Relaxed structures: AgInSn

In AgInSn, every Ag atom was replaced by Ni, Cu, Pd or Au. Each began in the structure of AgInSn, and the atoms and the lattice relaxed within its symmetry.

AgInSn (Ima2), relaxed in r2SCAN (our DFT code):
{"group": "Ima2", "cell": {"a": 5.73, "b": 6.909, "c": 6.969}, "sites": [["Ag", "4a", 0, 0, 0], ["In", "4b", 0.25, 0.6564, 0.1588], ["Sn", "4b", 0.25, 0.1545, 0.345]]}

AgInSn (Ima2), relaxed in PBEsol (our DFT code):
{"group": "Ima2", "cell": {"a": 5.651, "b": 6.865, "c": 6.898}, "sites": [["Ag", "4a", 0, 0, 0.9996], ["In", "4b", 0.25, 0.6573, 0.1588], ["Sn", "4b", 0.25, 0.1539, 0.3455]]}

AgInSn (Ima2), relaxed in optPBE-vdW (VASP):
{"group": "Ima2", "cell": {"a": 5.792, "b": 7.104, "c": 7.113}, "sites": [["Ag", "4a", 0, 0, 0.0007], ["In", "4b", 0.25, 0.6562, 0.1579], ["Sn", "4b", 0.25, 0.1547, 0.3453]]}

AgInSn (Ima2), relaxed in r2SCAN+rVV10 (our DFT code):
{"group": "Ima2", "cell": {"a": 5.709, "b": 6.856, "c": 6.903}, "sites": [["Ag", "4a", 0, 0, 0.9996], ["In", "4b", 0.25, 0.657, 0.1588], ["Sn", "4b", 0.25, 0.1541, 0.3455]]}

AgInSn (Ima2), relaxed in HSE06 (our DFT code):
{"group": "Ima2", "cell": {"a": 5.712, "b": 6.943, "c": 6.988}, "sites": [["Ag", "4a", 0, 0, 0.0009], ["In", "4b", 0.25, 0.6549, 0.1567], ["Sn", "4b", 0.25, 0.1545, 0.3463]]}

AgInSn (Ima2), relaxed in vdW-DF-C09 (SIESTA):
{"group": "Ima2", "cell": {"a": 5.681, "b": 6.954, "c": 6.969}, "sites": [["Ag", "4a", 0, 0, 0.9994], ["In", "4b", 0.25, 0.6576, 0.1588], ["Sn", "4b", 0.25, 0.1542, 0.3457]]}

NiInSn (Ima2), relaxed in PBEsol (our DFT code):
{"group": "Ima2", "cell": {"a": 5.391, "b": 6.354, "c": 6.35}, "sites": [["In", "4b", 0.25, 0.6664, 0.1676], ["Ni", "4a", 0, 0, 0.0011], ["Sn", "4b", 0.25, 0.1669, 0.3352]]}

NiInSn (Ima2), relaxed in r2SCAN+rVV10 (our DFT code):
{"group": "Ima2", "cell": {"a": 5.404, "b": 6.357, "c": 6.353}, "sites": [["In", "4b", 0.25, 0.6664, 0.1678], ["Ni", "4a", 0, 0, 0.0015], ["Sn", "4b", 0.25, 0.1681, 0.3347]]}

NiInSn (Ima2), relaxed in HSE06 (our DFT code):
{"group": "Ima2", "cell": {"a": 5.48, "b": 6.343, "c": 6.359}, "sites": [["In", "4b", 0.25, 0.6677, 0.1694], ["Ni", "4a", 0, 0, 0.0018], ["Sn", "4b", 0.25, 0.1694, 0.3327]]}

CuInSn (Ima2), relaxed in PBEsol (our DFT code):
{"group": "Ima2", "cell": {"a": 5.348, "b": 6.62, "c": 6.658}, "sites": [["Cu", "4a", 0, 0, 0.0012], ["In", "4b", 0.25, 0.6623, 0.1642], ["Sn", "4b", 0.25, 0.1637, 0.3385]]}

CuInSn (Ima2), relaxed in r2SCAN+rVV10 (our DFT code):
{"group": "Ima2", "cell": {"a": 5.395, "b": 6.59, "c": 6.645}, "sites": [["Cu", "4a", 0, 0, 0.0016], ["In", "4b", 0.25, 0.6622, 0.1643], ["Sn", "4b", 0.25, 0.1653, 0.3379]]}

CuInSn (Ima2), relaxed in HSE06 (our DFT code):
{"group": "Ima2", "cell": {"a": 5.472, "b": 6.65, "c": 6.689}, "sites": [["Cu", "4a", 0, 0, 0.0018], ["In", "4b", 0.25, 0.6616, 0.1631], ["Sn", "4b", 0.25, 0.163, 0.3391]]}

PdInSn (Ima2), relaxed in PBEsol (our DFT code):
{"group": "Ima2", "cell": {"a": 5.637, "b": 6.548, "c": 6.528}, "sites": [["In", "4b", 0.25, 0.6618, 0.1616], ["Pd", "4a", 0, 0, 0.9999], ["Sn", "4b", 0.25, 0.1588, 0.3424]]}

PdInSn (Ima2), relaxed in r2SCAN+rVV10 (our DFT code):
{"group": "Ima2", "cell": {"a": 5.663, "b": 6.555, "c": 6.538}, "sites": [["In", "4b", 0.25, 0.6616, 0.1617], ["Pd", "4a", 0, 0, 0], ["Sn", "4b", 0.25, 0.1594, 0.3422]]}

PdInSn (Ima2), relaxed in HSE06 (our DFT code):
{"group": "Ima2", "cell": {"a": 5.711, "b": 6.552, "c": 6.564}, "sites": [["In", "4b", 0.25, 0.6616, 0.1625], ["Pd", "4a", 0, 0, 0.0001], ["Sn", "4b", 0.25, 0.1594, 0.3413]]}

AuInSn (Ima2), relaxed in PBEsol (our DFT code):
{"group": "Ima2", "cell": {"a": 5.745, "b": 6.832, "c": 6.831}, "sites": [["Au", "4a", 0, 0, 0.0001], ["In", "4b", 0.25, 0.6566, 0.1576], ["Sn", "4b", 0.25, 0.154, 0.3463]]}

AuInSn (Ima2), relaxed in optPBE-vdW (VASP):
{"group": "Ima2", "cell": {"a": 5.928, "b": 7.026, "c": 7.03}, "sites": [["Au", "4a", 0, 0, 0.0021], ["In", "4b", 0.25, 0.6553, 0.1571], ["Sn", "4b", 0.25, 0.1563, 0.3447]]}

AuInSn (Ima2), relaxed in r2SCAN+rVV10 (our DFT code):
{"group": "Ima2", "cell": {"a": 5.919, "b": 6.748, "c": 6.733}, "sites": [["Au", "4a", 0, 0, 0.0004], ["In", "4b", 0.25, 0.6572, 0.1583], ["Sn", "4b", 0.25, 0.1561, 0.3452]]}

AuInSn (Ima2), relaxed in HSE06 (our DFT code):
{"group": "Ima2", "cell": {"a": 5.734, "b": 6.91, "c": 6.918}, "sites": [["Au", "4a", 0, 0, 0.0005], ["In", "4b", 0.25, 0.6557, 0.1569], ["Sn", "4b", 0.25, 0.1541, 0.3465]]}

AuInSn (Ima2), relaxed in vdW-DF-C09 (SIESTA):
{"group": "Ima2", "cell": {"a": 5.802, "b": 6.887, "c": 6.891}, "sites": [["Au", "4a", 0, 0, 0.9995], ["In", "4b", 0.25, 0.6571, 0.158], ["Sn", "4b", 0.25, 0.1535, 0.3464]]}

NiInSn (Ima2), held on the lattice of AgInSn, relaxed in r2SCAN (our DFT code):
{"group": "Ima2", "cell": {"a": 5.73, "b": 6.91, "c": 6.969}, "sites": [["In", "4b", 0.25, 0.691, 0.1803], ["Ni", "4a", 0, 0, 0.9812], ["Sn", "4b", 0.25, 0.1875, 0.3424]]}

NiInSn (Ima2), held on the lattice of AgInSn, relaxed in PBEsol (our DFT code):
{"group": "Ima2", "cell": {"a": 5.651, "b": 6.865, "c": 6.898}, "sites": [["In", "4b", 0.25, 0.6759, 0.1747], ["Ni", "4a", 0, 0, 0.9957], ["Sn", "4b", 0.25, 0.1745, 0.3334]]}

NiInSn (Ima2), held on the lattice of AgInSn, relaxed in r2SCAN+rVV10 (our DFT code):
{"group": "Ima2", "cell": {"a": 5.705, "b": 6.856, "c": 6.905}, "sites": [["In", "4b", 0.25, 0.6802, 0.1767], ["Ni", "4a", 0, 0, 0.9923], ["Sn", "4b", 0.25, 0.1805, 0.3348]]}

NiInSn (Ima2), held on the lattice of AgInSn, relaxed in HSE06 (our DFT code):
{"group": "Ima2", "cell": {"a": 5.713, "b": 6.943, "c": 6.987}, "sites": [["In", "4b", 0.25, 0.6883, 0.181], ["Ni", "4a", 0, 0, 0.9827], ["Sn", "4b", 0.25, 0.1886, 0.3402]]}
